Relaxed structures: Sc5Co4Ga

Films of Sc5Co4Ga with (110) faces were cut to different thicknesses. Each has the bulk's composition, and bare surfaces. Indices refer to the conventional cell of the ordered crystal (P4/mmm). The in-plane lattice was held at the bulk's, and all atoms relaxed.

The (110) surface of Sc5Co4Ga (P4/mmm), 4.4 Å film, spin-polarized, relaxed in r2SCAN:
20
Lattice="16.1574 0 0 0 4.4819 0 0 0 15.2025" pbc="T T F"
Sc 6.32 2.241 6.286
Sc 9.837 2.241 6.286
Sc 0 2.241 6.383
Sc 3.293 2.241 6.36
Sc 12.865 2.241 6.36
Ga 8.079 0 6.633
Co 4.877 0 6.831
Co 11.281 0 6.831
Co 1.627 0 6.956
Co 14.53 0 6.956
Co 1.627 2.241 8.247
Co 14.53 2.241 8.247
Co 4.877 2.241 8.371
Co 11.281 2.241 8.371
Ga 8.079 2.241 8.569
Sc 0 0 8.82
Sc 3.293 0 8.843
Sc 12.865 0 8.843
Sc 6.32 0 8.916
Sc 9.837 0 8.916

The (110) surface of Sc5Co4Ga (P4/mmm), 4.4 Å film, spin-polarized, relaxed in PBEsol:
20
Lattice="15.7474 0 0 0 4.405 0 0 0 15.2025" pbc="T T F"
Sc 0 2.202 6.414
Sc 6.076 2.202 6.394
Sc 9.671 2.202 6.394
Sc 3.075 2.202 6.45
Sc 12.673 2.202 6.45
Ga 7.874 0 6.616
Co 4.673 0 6.848
Co 11.074 0 6.848
Co 1.528 0 6.899
Co 14.219 0 6.899
Co 1.528 2.202 8.304
Co 14.219 2.202 8.304
Co 4.673 2.202 8.354
Co 11.074 2.202 8.354
Ga 7.874 2.202 8.586
Sc 0 0 8.788
Sc 3.075 0 8.752
Sc 6.076 0 8.809
Sc 9.671 0 8.809
Sc 12.673 0 8.752

The (110) surface of Sc5Co4Ga (P4/mmm), 6.6 Å film, spin-polarized, relaxed in r2SCAN:
30
Lattice="16.1574 0 0 0 4.4819 0 0 0 17.405" pbc="T T F"
Ga 8.079 0 6.411
Sc 6.34 2.241 6.355
Sc 9.818 2.241 6.355
Sc 0 2.241 6.534
Sc 3.194 2.241 6.522
Sc 12.963 2.241 6.522
Co 1.586 0 6.61
Co 4.799 0 6.6
Co 11.358 0 6.6
Co 14.572 0 6.61
Sc 0 0 8.702
Sc 3.182 0 8.702
Sc 6.29 0 8.702
Sc 9.867 0 8.702
Sc 12.975 0 8.702
Co 1.602 2.241 8.702
Co 4.865 2.241 8.702
Ga 8.079 2.241 8.702
Co 11.292 2.241 8.702
Co 14.556 2.241 8.702
Co 1.586 0 10.795
Co 4.799 0 10.805
Co 11.358 0 10.805
Co 14.572 0 10.795
Sc 0 2.241 10.871
Sc 3.194 2.241 10.883
Sc 12.963 2.241 10.883
Ga 8.079 0 10.994
Sc 6.34 2.241 11.05
Sc 9.818 2.241 11.05

The (110) surface of Sc5Co4Ga (P4/mmm), 6.6 Å film, spin-polarized, relaxed in PBEsol:
30
Lattice="15.7474 0 0 0 4.405 0 0 0 17.405" pbc="T T F"
Ga 7.874 0 6.443
Sc 6.084 2.202 6.411
Sc 9.664 2.202 6.411
Sc 0 2.202 6.498
Sc 3.042 2.202 6.525
Sc 12.705 2.202 6.525
Co 1.526 0 6.708
Co 4.618 0 6.71
Co 11.129 0 6.71
Co 14.222 0 6.708
Sc 0 0 8.702
Sc 3.052 0 8.702
Sc 6.074 0 8.702
Sc 9.673 0 8.702
Sc 12.695 0 8.702
Co 1.534 2.202 8.702
Co 4.664 2.202 8.702
Ga 7.874 2.202 8.702
Co 11.084 2.202 8.702
Co 14.213 2.202 8.702
Co 1.526 0 10.697
Co 4.618 0 10.695
Co 11.129 0 10.695
Co 14.222 0 10.697
Sc 0 2.202 10.907
Sc 3.042 2.202 10.88
Sc 12.705 2.202 10.88
Ga 7.874 0 10.962
Sc 6.084 2.202 10.994
Sc 9.664 2.202 10.994

The (110) surface of Sc5Co4Ga (P4/mmm), 8.8 Å film, spin-polarized, relaxed in r2SCAN:
40
Lattice="16.1574 0 0 0 4.4819 0 0 0 19.6074" pbc="T T F"
Sc 6.287 2.241 6.308
Sc 9.87 2.241 6.308
Ga 8.079 0 6.436
Sc 0 2.241 6.525
Sc 3.164 2.241 6.501
Sc 12.993 2.241 6.501
Co 1.556 0 6.627
Co 4.763 0 6.605
Co 11.395 0 6.605
Co 14.601 0 6.627
Co 4.838 2.241 8.614
Ga 8.079 2.241 8.578
Co 11.32 2.241 8.614
Sc 0 0 8.726
Sc 3.17 0 8.713
Sc 6.274 0 8.677
Sc 9.884 0 8.677
Sc 12.987 0 8.713
Co 1.598 2.241 8.66
Co 14.56 2.241 8.66
Co 1.598 0 10.948
Co 14.56 0 10.948
Sc 0 2.241 10.882
Sc 3.17 2.241 10.895
Sc 6.274 2.241 10.93
Sc 9.884 2.241 10.93
Sc 12.987 2.241 10.895
Co 4.838 0 10.993
Ga 8.079 0 11.029
Co 11.32 0 10.993
Co 1.556 2.241 12.98
Co 4.763 2.241 13.003
Co 11.395 2.241 13.003
Co 14.601 2.241 12.98
Sc 0 0 13.083
Sc 3.164 0 13.106
Sc 12.993 0 13.106
Ga 8.079 2.241 13.171
Sc 6.287 0 13.3
Sc 9.87 0 13.3
